Relaxed structures: Zr6WPt

A uniaxial stress strained Zr6WPt along [110]. Positive strain is tensile. Indices refer to the conventional cell of the ordered crystal (I4/mmm). On the tetragonal axes of the simpler crystal in which W and Pt aren't told apart, [110] is of the type <100>. The atoms and the rest of the lattice relaxed, so that the only stress is the imposed one.

Zr6WPt (I4/mmm), relaxed in GAM (VASP):
{"group": "I4/mmm", "cell": {"a": 4.755, "c": 14.938}, "sites": [["Pt", "2b", 0, 0, 0.5], ["W", "2a", 0, 0, 0], ["Zr", "4e", 0, 0, 0.2439], ["Zr", "8g", 0, 0.5, 0.1114]]}

Zr6WPt (I4/mmm), relaxed in r2SCAN+SOC (our DFT code):
{"group": "I4/mmm", "cell": {"a": 4.712, "c": 14.93}, "sites": [["Pt", "2b", 0, 0, 0.5], ["W", "2a", 0, 0, 0], ["Zr", "4e", 0, 0, 0.2432], ["Zr", "8g", 0, 0.5, 0.1107]]}

Zr6WPt (I4/mmm), -0.8% uniaxial strain along [110], relaxed in r2SCAN (our DFT code):
{"group": "Fmmm", "cell": {"a": 6.61, "b": 6.671, "c": 15.012}, "sites": [["Pt", "4b", 0, 0, 0.5], ["W", "4a", 0, 0, 0], ["Zr", "8i", 0, 0, 0.2428], ["Zr", "16j", 0.25, 0.25, 0.1105]]}

Zr6WPt (I4/mmm), -0.8% uniaxial strain along [110], relaxed in PBEsol (our DFT code):
{"group": "Fmmm", "cell": {"a": 6.545, "b": 6.608, "c": 14.75}, "sites": [["Pt", "4b", 0, 0, 0.5], ["W", "4a", 0, 0, 0], ["Zr", "8i", 0, 0, 0.244], ["Zr", "16j", 0.25, 0.25, 0.1116]]}

Zr6WPt (I4/mmm), -0.8% uniaxial strain along [110], relaxed in GAM (VASP):
{"group": "Fmmm", "cell": {"a": 6.671, "b": 6.732, "c": 15.006}, "sites": [["Pt", "4b", 0, 0, 0.5], ["W", "4a", 0, 0, 0], ["Zr", "8i", 0, 0, 0.2438], ["Zr", "16j", 0.25, 0.25, 0.1114]]}

Zr6WPt (I4/mmm), -0.8% uniaxial strain along [110], relaxed in r2SCAN+SOC (our DFT code):
{"group": "Fmmm", "cell": {"a": 6.611, "b": 6.672, "c": 14.994}, "sites": [["Pt", "4b", 0, 0, 0.5], ["W", "4a", 0, 0, 0], ["Zr", "8i", 0, 0, 0.2429], ["Zr", "16j", 0.25, 0.25, 0.1106]]}

Zr6WPt (I4/mmm), -0.8% uniaxial strain along [110], relaxed in HSE06 (our DFT code):
{"group": "Fmmm", "cell": {"a": 6.572, "b": 6.634, "c": 15.111}, "sites": [["Pt", "4b", 0, 0, 0.5], ["W", "4a", 0, 0, 0], ["Zr", "8i", 0, 0, 0.2427], ["Zr", "16j", 0.25, 0.25, 0.1099]]}

Zr6WPt (I4/mmm), -1.6% uniaxial strain along [110], relaxed in r2SCAN (our DFT code):
{"group": "Fmmm", "cell": {"a": 6.557, "b": 6.678, "c": 15.081}, "sites": [["Pt", "4b", 0, 0, 0.5], ["W", "4a", 0, 0, 0], ["Zr", "8i", 0, 0, 0.2426], ["Zr", "16j", 0.25, 0.25, 0.1104]]}

Zr6WPt (I4/mmm), -1.6% uniaxial strain along [110], relaxed in PBEsol (our DFT code):
{"group": "Fmmm", "cell": {"a": 6.492, "b": 6.618, "c": 14.813}, "sites": [["Pt", "4b", 0, 0, 0.5], ["W", "4a", 0, 0, 0], ["Zr", "8i", 0, 0, 0.2438], ["Zr", "16j", 0.25, 0.25, 0.1115]]}

Zr6WPt (I4/mmm), -1.6% uniaxial strain along [110], relaxed in GAM (VASP):
{"group": "Fmmm", "cell": {"a": 6.617, "b": 6.737, "c": 15.079}, "sites": [["Pt", "4b", 0, 0, 0.5], ["W", "4a", 0, 0, 0], ["Zr", "8i", 0, 0, 0.2437], ["Zr", "16j", 0.25, 0.25, 0.1113]]}

Zr6WPt (I4/mmm), -1.6% uniaxial strain along [110], relaxed in r2SCAN+SOC (our DFT code):
{"group": "Fmmm", "cell": {"a": 6.558, "b": 6.68, "c": 15.063}, "sites": [["Pt", "4b", 0, 0, 0.5], ["W", "4a", 0, 0, 0], ["Zr", "8i", 0, 0, 0.2427], ["Zr", "16j", 0.25, 0.25, 0.1105]]}

Zr6WPt (I4/mmm), -1.6% uniaxial strain along [110], relaxed in HSE06 (our DFT code):
{"group": "Fmmm", "cell": {"a": 6.519, "b": 6.641, "c": 15.169}, "sites": [["Pt", "4b", 0, 0, 0.5], ["W", "4a", 0, 0, 0], ["Zr", "8i", 0, 0, 0.2425], ["Zr", "16j", 0.25, 0.25, 0.1099]]}

Zr6WPt (I4/mmm), -2.4% uniaxial strain along [110], relaxed in r2SCAN (our DFT code):
{"group": "Fmmm", "cell": {"a": 6.504, "b": 6.685, "c": 15.153}, "sites": [["Pt", "4b", 0, 0, 0.5], ["W", "4a", 0, 0, 0], ["Zr", "8i", 0, 0, 0.2423], ["Zr", "16j", 0.25, 0.25, 0.1104]]}

Zr6WPt (I4/mmm), -2.4% uniaxial strain along [110], relaxed in PBEsol (our DFT code):
{"group": "Fmmm", "cell": {"a": 6.44, "b": 6.625, "c": 14.885}, "sites": [["Pt", "4b", 0, 0, 0.5], ["W", "4a", 0, 0, 0], ["Zr", "8i", 0, 0, 0.2436], ["Zr", "16j", 0.25, 0.25, 0.1114]]}

Zr6WPt (I4/mmm), -2.4% uniaxial strain along [110], relaxed in GAM (VASP):
{"group": "Fmmm", "cell": {"a": 6.563, "b": 6.741, "c": 15.16}, "sites": [["Pt", "4b", 0, 0, 0.5], ["W", "4a", 0, 0, 0], ["Zr", "8i", 0, 0, 0.2437], ["Zr", "16j", 0.25, 0.25, 0.1112]]}

Zr6WPt (I4/mmm), -2.4% uniaxial strain along [110], relaxed in r2SCAN+SOC (our DFT code):
{"group": "Fmmm", "cell": {"a": 6.504, "b": 6.686, "c": 15.137}, "sites": [["Pt", "4b", 0, 0, 0.5], ["W", "4a", 0, 0, 0], ["Zr", "8i", 0, 0, 0.2425], ["Zr", "16j", 0.25, 0.25, 0.1104]]}

Zr6WPt (I4/mmm), -2.4% uniaxial strain along [110], relaxed in HSE06 (our DFT code):
{"group": "Fmmm", "cell": {"a": 6.466, "b": 6.646, "c": 15.235}, "sites": [["Pt", "4b", 0, 0, 0.5], ["W", "4a", 0, 0, 0], ["Zr", "8i", 0, 0, 0.2424], ["Zr", "16j", 0.25, 0.25, 0.1098]]}

Zr6WPt (I4/mmm), -2.4% uniaxial strain along [110], other dimensions held, relaxed in r2SCAN (our DFT code):
{"group": "Fmmm", "cell": {"a": 6.504, "b": 6.664, "c": 14.944}, "sites": [["Pt", "4b", 0, 0, 0.5], ["W", "4a", 0, 0, 0], ["Zr", "8i", 0, 0, 0.2428], ["Zr", "16j", 0.25, 0.25, 0.1111]]}

Zr6WPt (I4/mmm), -2.4% uniaxial strain along [110], other dimensions held, relaxed in PBEsol (our DFT code):
{"group": "Fmmm", "cell": {"a": 6.44, "b": 6.598, "c": 14.689}, "sites": [["Pt", "4b", 0, 0, 0.5], ["W", "4a", 0, 0, 0], ["Zr", "8i", 0, 0, 0.2441], ["Zr", "16j", 0.25, 0.25, 0.1121]]}

Zr6WPt (I4/mmm), -2.4% uniaxial strain along [110], other dimensions held, relaxed in GAM (VASP):
{"group": "Fmmm", "cell": {"a": 6.563, "b": 6.724, "c": 14.938}, "sites": [["Pt", "4b", 0, 0, 0.5], ["W", "4a", 0, 0, 0], ["Zr", "8i", 0, 0, 0.2439], ["Zr", "16j", 0.25, 0.25, 0.1119]]}

Zr6WPt (I4/mmm), -2.4% uniaxial strain along [110], other dimensions held, relaxed in r2SCAN+SOC (our DFT code):
{"group": "Fmmm", "cell": {"a": 6.504, "b": 6.664, "c": 14.929}, "sites": [["Pt", "4b", 0, 0, 0.5], ["W", "4a", 0, 0, 0], ["Zr", "8i", 0, 0, 0.2429], ["Zr", "16j", 0.25, 0.25, 0.1111]]}

Zr6WPt (I4/mmm), -2.4% uniaxial strain along [110], other dimensions held, relaxed in HSE06 (our DFT code):
{"group": "Fmmm", "cell": {"a": 6.466, "b": 6.625, "c": 15.055}, "sites": [["Pt", "4b", 0, 0, 0.5], ["W", "4a", 0, 0, 0], ["Zr", "8i", 0, 0, 0.2426], ["Zr", "16j", 0.25, 0.25, 0.1104]]}
